Relaxed structures: TaW

Films of TaW with (100) faces were cut to different thicknesses. Each has the bulk's composition, and bare surfaces. The in-plane lattice was held at the bulk's, and all atoms relaxed.

TaW (C2/m), relaxed in PBEsol (VASP):
{"group": "C2/m", "cell": {"a": 10.173, "b": 3.198, "c": 6.462, "beta": 109.06}, "sites": [["Ta", "2c", 0, 0, 0.5], ["Ta", "4i", 0.1674, 0.5, 0.3267], ["W", "2a", 0, 0, 0], ["W", "4i", 0.166, 0.5, 0.8389]]}

The (100) surface of TaW (C2/m), 6.4 Å film, relaxed in PBEsol (VASP):
8
Lattice="3.1979 0 0 0 6.4617 0 0 0 17.8075" pbc="T T F"
Ta 1.599 1.768 6.516
W 1.599 4.481 6.649
Ta 0 6.395 7.991
W 0 3.147 8.168
W 1.599 4.793 9.639
Ta 1.599 1.544 9.817
W 0 3.458 11.158
Ta 0 6.171 11.291

The (100) surface of TaW (C2/m), 11.2 Å film, relaxed in PBEsol (VASP):
14
Lattice="3.1979 0 0 0 6.4617 0 0 0 22.615" pbc="T T F"
Ta 1.599 1.836 6.551
W 1.599 4.622 6.676
Ta 0 6.374 7.989
W 0 3.211 8.167
Ta 1.599 1.546 9.689
W 1.599 4.758 9.736
W 0 3.139 11.307
Ta 0 6.37 11.307
W 1.599 1.52 12.879
Ta 1.599 4.732 12.926
W 0 3.067 14.448
Ta 0 6.366 14.626
W 1.599 1.656 15.939
Ta 1.599 4.442 16.064

The (100) surface of TaW (C2/m), 16.0 Å film, relaxed in PBEsol (VASP):
20
Lattice="3.1979 0 0 0 6.4617 0 0 0 27.4225" pbc="T T F"
Ta 1.599 1.83 6.551
W 1.599 4.615 6.677
Ta 0 6.378 7.992
W 0 3.211 8.172
Ta 1.599 1.552 9.69
W 1.599 4.767 9.73
W 0 3.136 11.323
Ta 0 6.376 11.316
W 1.599 1.548 12.897
Ta 1.599 4.697 12.907
W 0 3.068 14.525
Ta 0 6.381 14.516
W 1.599 1.481 16.099
Ta 1.599 4.702 16.107
Ta 0 3.065 17.732
W 0 6.311 17.692
W 1.599 1.406 19.251
Ta 1.599 4.7 19.43
W 0 0.001 20.745
Ta 0 2.786 20.872
